Magnetic moments of Tm3Ni6Sn5 (Immm)

The starting structure is that of Dy3Co6Sn5 (Immm), with Dy replaced by Tm, and Co replaced by Ni.

Method
VASP relaxed the atoms and the lattice in PBE, with PBE PAW potentials (Ni_pv, Sn_d, Tm_3), a 520 eV cutoff, Gaussian smearing of 0.1 eV and 7×7×7 k-points along the computed cell's own vectors. The spins are collinear and spin–orbit coupling is left out, so no moment has an orbital part. An atom's moment is the part within a sphere round it, so the atoms' moments needn't add up to the cell's.

Computing times, on virtual CPUs of a shared server
Method | k-points | Work | Runs | Total CPU time
PBE (VASP) | 7×7×7 | 1 cell of 14 atoms, relaxed | 5 | 12 h
A total includes any relaxation, mostly from another method's geometry, and further runs for band edges, spin states, other properties or references, whose cells and meshes can differ.

The 4f electrons of Tm are frozen in the core, as in Tm³⁺, so no computed moment includes theirs. By Hund's rules the free ion has 7 μB, from spin and orbit together, and a crystal's field can lower that. The PBE formation energy is against the pure elements, each relaxed by the same method, and has no fitted corrections. In a test on known compounds, such values lay typically 0.05 eV per atom from measured enthalpies, and over 0.18 in one case of ten. It doesn't show whether the crystal is stable against other compounds.

Results
Property | Method and value
Net spin moment of the 14-atom cell, without the 4f electrons of Tm | PBE gives 0.00 μB
Formation energy | PBE gives −0.499 eV/atom
Volume | PBE gives 18.13 Å³ per atom

In PBE the state given has no atom with a moment of 0.1 μB or more, and no gap or one of under 0.1 eV. Its spins started with sizes of 1.5 μB on Ni. The crystal was first relaxed from a start with parallel spins, and two other patterns of signs were then tried at that geometry. Both ended with much the same moments as the first. An order that wasn't tried may lie lower. The relaxation kept the symmetry of the atoms and their starting spins. Any distortions of under 0.02 Å were then averaged out.

Structure
The crystal is orthorhombic (Immm). Its 14-atom cell in fractional coordinates:
a, b, c = 4.382, 8.028, 8.028 Å; α, β, γ = 81.62°, 74.16°, 105.84°
Ni 0.2753 0.391 0.8404
Ni 0.7247 0.609 0.1596
Ni 0.7247 0.8404 0.391
Ni 0.1687 0.6687 0.3313
Ni 0.8313 0.3313 0.6687
Ni 0.2753 0.1596 0.609
Sn 0.6575 0.9904 0.6753
Sn 0.6575 0.3247 0.0096
Sn 0.3425 0.6753 0.9904
Sn 0.5 0.5 0.5
Sn 0.3425 0.0096 0.3247
Tm 0 0.309 0.309
Tm 0 0.691 0.691
Tm 0 0 0

Spin moments in μB, without the 4f electrons of Tm, in the same order of atoms:
PBE: 0.00 0.00 0.00 0.00 0.00 0.00 0.00 0.00 0.00 0.00 0.00 0.00 0.00 0.00